Tetragonal Cu5NiSn2 from first principles

Cu5NiSn2 was modelled from Ni3Sn (Pm-3m) by replacing 83.3% of the Ni by Cu in an ordered pattern.

Method
The geometry is from r2SCAN (our DFT code, 500 eV cutoff) under symmetry constraints. Values from the hybrid HSE06 (our DFT code), PBEsol (our DFT code) and the machine-learned potential PET-OMat-S follow a separate relaxation.

Computing times, on virtual CPUs of a shared AMD EPYC server
Method | k-points | One run
r2SCAN (our DFT code) | 9×9×9 | 70 s on 1 CPU
PBEsol (our DFT code) | 9×9×9 | 63 s on 1 CPU
MS2 (VASP) | 9×9×9 | not given
HSE06 (our DFT code) | 7×7×7 | 40 s on 8 CPUs
PET-OMat-S | n/a | under 1 s on 1 CPU
One run is the wall time to compute the 8-atom cell from scratch, at fixed geometry with those k-points, plus any analysis of its bands, orbitals and charges, which differs between methods.

The properties listed below are for a state with no moment on Ni. HSE06 tends to make a metal's bands too wide and its moments too large, so a GGA is often nearer to measurement. The density of states is a broadened average over interpolated bands, and can be 20% or more from the value at the Fermi level itself.

Structure
{"space_group": "I4/mmm (No. 139)", "abc_angstrom": [5.323, 5.323, 7.74], "angles": [90, 90, 90], "sites": [["Cu", "8f", 0.25, 0.25, 0.25], ["Cu", "2a", 0, 0, 0], ["Ni", "2b", 0, 0, 0.5], ["Sn", "4c", 0, 0.5, 0]]}

Properties
Property | r2SCAN | HSE06 | PBEsol | PET-OMat-S
Formation energy (eV/atom) | 0.039 | −0.041 | −0.019 | 0.002
Volume per atom (Å³) | 13.71 | 14.03 | 13.52 | 14.18
Bulk modulus (GPa) | n/a | 120 | 142 | 115
Density of states within 0.4 eV of E_F (states/eV per atom) | 0.36 | 0.26 | 0.38 | n/a

It has no band gap in r2SCAN. It has none in HSE06 either. VdW-DF2 in the program VASP disagrees on the volume per atom, giving 15.91 Å³.

Stability
At 0 K, r2SCAN finds no imaginary vibration at the zone centre. In r2SCAN it is unstable against its elements.